Relaxed structures: InGa5P6

One point defect at a time was put into InGa5P6: P vacancy (site 1 of 6); In-on-P antisite (site 5 of 6); P-on-Ga antisite (site 4 of 5). The perfect cell has 36 atoms. Its lattice was held, and the atoms relaxed.

InGa5P6 (P3m1), relaxed in PBE (VASP):
{"group": "P3m1", "cell": {"a": 3.931, "c": 19.49}, "sites": [["Ga", "1b", "1/3", "2/3", 0.1599], ["Ga", "1b", "1/3", "2/3", 0.5068], ["Ga", "1b", "1/3", "2/3", 0.8333], ["Ga", "1c", "2/3", "1/3", 0.6699], ["Ga", "1c", "2/3", "1/3", 0.9966], ["In", "1c", "2/3", "1/3", 0.3321], ["P", "1b", "1/3", "2/3", 0.037], ["P", "1b", "1/3", "2/3", 0.3848], ["P", "1b", "1/3", "2/3", 0.7104], ["P", "1c", "2/3", "1/3", 0.2003], ["P", "1c", "2/3", "1/3", 0.5471], ["P", "1c", "2/3", "1/3", 0.8737]]}

A neutral P vacancy (site 1 of 6) in InGa5P6 (P3m1), 36-atom cell, spin-polarized, relaxed in PBE (VASP):
{"group": "P31m", "cell": {"a": 6.809, "c": 19.49}, "sites": [["Ga", "1a", 0, 0, 0.1601], ["Ga", "1a", 0, 0, 0.5057], ["Ga", "1a", 0, 0, 0.8198], ["Ga", "2b", "1/3", "2/3", 0.158], ["Ga", "2b", "1/3", "2/3", 0.5118], ["Ga", "2b", "1/3", "2/3", 0.8324], ["Ga", "3c", 0, 0.6703, 0.9937], ["Ga", "3c", 0, 0.6832, 0.6754], ["In", "3c", 0, 0.6633, 0.3331], ["P", "1a", 0, 0, 0.0366], ["P", "1a", 0, 0, 0.3838], ["P", "2b", "1/3", "2/3", 0.034], ["P", "2b", "1/3", "2/3", 0.3882], ["P", "2b", "1/3", "2/3", 0.711], ["P", "3c", 0, 0.665, 0.1999], ["P", "3c", 0, 0.6716, 0.8698], ["P", "3c", 0, 0.6727, 0.551]]}

A neutral In-on-P antisite (site 5 of 6) in InGa5P6 (P3m1), 36-atom cell, spin-polarized, relaxed in PBE (VASP):
{"group": "P31m", "cell": {"a": 6.809, "c": 19.49}, "sites": [["Ga", "1a", 0, 0, 0.1715], ["Ga", "1a", 0, 0, 0.5051], ["Ga", "1a", 0, 0, 0.8333], ["Ga", "2b", "1/3", "2/3", 0.1624], ["Ga", "2b", "1/3", "2/3", 0.5091], ["Ga", "2b", "1/3", "2/3", 0.8279], ["Ga", "3c", 0, 0.6436, 0.9905], ["Ga", "3c", 0, 0.6692, 0.6685], ["In", "1a", 0, 0, 0.0414], ["In", "3c", 0, 0.661, 0.3353], ["P", "1a", 0, 0, 0.3838], ["P", "1a", 0, 0, 0.7105], ["P", "2b", "1/3", "2/3", 0.0376], ["P", "2b", "1/3", "2/3", 0.3885], ["P", "2b", "1/3", "2/3", 0.7066], ["P", "3c", 0, 0.6608, 0.8695], ["P", "3c", 0, 0.6612, 0.2048], ["P", "3c", 0, 0.6689, 0.5469]]}

A neutral P-on-Ga antisite (site 4 of 5) in InGa5P6 (P3m1), 36-atom cell, relaxed in PBE (VASP):
{"group": "P31m", "cell": {"a": 6.809, "c": 19.49}, "sites": [["Ga", "1a", 0, 0, 0.9956], ["Ga", "2b", "1/3", "2/3", 0.6695], ["Ga", "2b", "1/3", "2/3", 0.9959], ["Ga", "3c", 0, 0.3336, 0.1597], ["Ga", "3c", 0, 0.3341, 0.5078], ["Ga", "3c", 0, 0.3345, 0.8325], ["In", "1a", 0, 0, 0.3319], ["In", "2b", "1/3", "2/3", 0.3328], ["P", "1a", 0, 0, 0.2002], ["P", "1a", 0, 0, 0.549], ["P", "1a", 0, 0, 0.6721], ["P", "1a", 0, 0, 0.8724], ["P", "2b", "1/3", "2/3", 0.2006], ["P", "2b", "1/3", "2/3", 0.5473], ["P", "2b", "1/3", "2/3", 0.8728], ["P", "3c", 0, 0.3322, 0.3857], ["P", "3c", 0, 0.3334, 0.0366], ["P", "3c", 0, 0.3421, 0.71]]}
